Computed properties of Hf2Te3Se3 (Pm)

This crystal was built from HfTe3 (P21/m) by replacing 50% of the Te by Se in an ordered pattern.

Method
The geometry is from rVV10 (our DFT code, 420 eV cutoff) under symmetry constraints. Values from r2SCAN+D3(BJ) (our DFT code) and the hybrid HSE06+D3(BJ) (our DFT code) follow a separate relaxation.

Computing times, on virtual CPUs of a shared AMD EPYC server
Method | k-points | One run
rVV10 (our DFT code) | 9×6×4 | 2.8 min on 1 CPU
r2SCAN+D3(BJ) (our DFT code) | 9×6×4 | 2 min on 1 CPU
HSEsol (VASP) | 5×4×2 | not given
HSE06+D3(BJ) (our DFT code) | 7×5×3 | 80 s on 4 CPUs
One run is the wall time to compute the 8-atom cell from scratch, at fixed geometry with those k-points, plus any analysis of its bands, orbitals and charges, which differs between methods.

HSE06+D3(BJ) (our DFT code): In tests on layered crystals, this functional made a layer's own lattice about 1% too small, and put the layers about 3% too close. HSE06+D3(BJ) tends to make a metal's bands too wide and its moments too large, so a GGA is often nearer to measurement. The density of states is a broadened average over interpolated bands, and can be 20% or more from the value at the Fermi level itself. The geometry comes from the rVV10 functional, which tends to make lattice constants too large, by up to about 3%.

Structure
Monoclinic, Pm (No. 6), with a = 5.706 Å, b = 3.839 Å, c = 10.014 Å, β = 94.5°
Se 1b (0.978, 1/2, 0.1909), 1a (0.556, 0, 0.8149), 1b (0.256, 1/2, 0.5456)
Te 1a (0.052, 0, 0.8394), 1b (0.427, 1/2, 0.1499), 1a (0.739, 0, 0.4454)
Hf 1b (0.768, 1/2, 0.6709), 1a (0.225, 0, 0.3430)

Properties
Property | Method and value
Formation energy (eV/atom) | rVV10 gives −0.751, r2SCAN+D3(BJ) gives −0.944, HSE06+D3(BJ) gives −0.980
Volume per atom (Å³) | rVV10 gives 27.34, r2SCAN+D3(BJ) gives 26.26, HSE06+D3(BJ) gives 24.79
Bulk modulus (GPa) | rVV10 gives 37, r2SCAN+D3(BJ) gives 38
Density of states within 0.4 eV of E_F (states/eV per atom) | rVV10 gives 0.25, r2SCAN+D3(BJ) gives 0.19

It has no band gap in rVV10, and the states at the Fermi level are mainly Te p and Se p. With 12×8×5 k-points in place of 9×6×4, rVV10 gives a density of states within 0.4 eV of E_F of 0.27 states/eV per atom.

Stability
At 0 K, rVV10 finds no imaginary vibration at the zone centre. Its rVV10 energy of mixing from HfTe3 and HfSe3 in the P-1 structure is +6 meV/atom.